Relaxed structures: MnRh2Pd6

In MnRh2Pd6, a fraction x of the Rh atoms was replaced by Pt. Every composition used one cell of 9 atoms with 2 of these sites, and the atoms and the lattice relaxed.

MnPtRhPd6 (Cm), spin-polarized, not the ground state, relaxed in PBEsol:
{"group": "Cm", "cell": {"a": 11.577, "b": 3.849, "c": 6.093, "beta": 108.31}, "sites": [["Mn", "2a", 0.4994, 0.5, 0.9974], ["Pd", "2a", 0.1096, 0, 0.6729], ["Pd", "2a", 0.1619, 0.5, 0.0004], ["Pd", "2a", 0.2219, 0, 0.3329], ["Pd", "2a", 0.2804, 0.5, 0.6692], ["Pd", "2a", 0.3374, 0, 0.9967], ["Pd", "2a", 0.3891, 0.5, 0.3296], ["Pt", "2a", 0.0538, 0.5, 0.332], ["Rh", "2a", 0.4464, 0, 0.6688]]}

MnPt2Pd6 (C2/m), spin-polarized, not the ground state, relaxed in PBEsol:
{"group": "C2/m", "cell": {"a": 11.604, "b": 3.872, "c": 6.114, "beta": 108.23}, "sites": [["Mn", "2a", 0, 0, 0], ["Pd", "4i", 0.1112, 0, 0.6725], ["Pd", "4i", 0.163, 0.5, 0.002], ["Pd", "4i", 0.2214, 0, 0.3311], ["Pt", "4i", 0.0542, 0.5, 0.3308]]}
